TaV2S6 (R-3)

TaV2S6 was derived from MoSn2S6 (R-3; itself made from SnS2 by substitution) by replacing Sn by V, then replacing Mo by Ta.

Our DFT code relaxed the cell in rVV10, with our DFT code's soft PAW datasets, plane waves to 420 eV, Gaussian smearing of 0.1 eV. That geometry also served for the hybrid HSE06 (our DFT code). A copy was also relaxed with r2SCAN+rVV10 (our DFT code).

Computing times, on virtual CPUs of a shared AMD EPYC server
Method | k-points | One run
rVV10 (our DFT code) | 7×7×7 | 63 s on 1 CPU
r2SCAN+rVV10 (our DFT code) | 7×7×7 | 51 s on 2 CPUs
v2-sregTM (VASP) | 7×7×7 | not given
HSE06 (our DFT code) | 7×7×7 | 57 s on 12 CPUs
HSEsol (our DFT code) | 4×4×4 | 96 s on 2 CPUs
PBEsol+DMFT (w2dynamics) | 8×8×8 | not given
One run is the wall time to compute the 9-atom cell from scratch, at fixed geometry with those k-points, plus any analysis of its bands, orbitals and charges, which differs between methods. DMFT's k-points and times are for primitive cells, which can have fewer atoms, and one run covers its bands and all the iterations of its loop.

The formation energy's elemental references include the S8 molecule. HSE06 tends to make a metal's bands too wide and its moments too large, so a GGA is often nearer to measurement. The density of states is a broadened average over interpolated bands, and can be 20% or more from the value at the Fermi level itself. Bulk TaV2S6 was computed with parallel spins. At its relaxed geometry under rVV10, the lower of two antiparallel starts ends within 15 meV per magnetic atom, so the true order is left open. The geometry comes from the rVV10 functional, which tends to make lattice constants too large, by up to about 3%.

The crystal is trigonal (R-3). Its primitive cell in extended XYZ format, in Å:
9
Lattice="2.9007 -1.6747 5.8047 0 3.3495 5.8047 -2.9007 -1.6747 5.8047" pbc="T T T"
S 0.924 -1.675 7.269
S -0.924 1.675 10.145
S 0.989 1.638 7.269
S 1.913 -0.037 10.145
S -1.913 0.037 7.269
S -0.989 -1.638 10.145
Ta 0 0 0
V 0 0 11.611
V 0 0 5.803

Method | Formation energy (eV/atom) | Spin moment per atom (μB) | Volume per atom (Å³) | Density of states at E_F (states/eV per atom)
rVV10 | −1.044 | 0.26 | 18.80 | 0.59
HSE06 | n/a | 0.33 | n/a | 0.15
r2SCAN+rVV10 | n/a | 0.33 | n/a | 0.46

It has no band gap in rVV10, and the states at the Fermi level are mainly V d. It has none in HSE06 either. Dynamical mean-field theory (PBEsol+DMFT in w2dynamics; U = 4.9 eV and J = 0.64 eV on V d; a static U of 3 eV on S p) describes the paramagnet at 600 K. Such results depend on U and J, and some true Mott insulators stay metals. The paramagnet is a metal whose quasiparticles are damped, so its mass enhancement is rough. It has a mass enhancement of 1.8 and unscreened d moments of up to 0.9 μB.

At 0 K, rVV10 finds it unstable, with imaginary vibration at the zone centre (down to 138i cm⁻¹).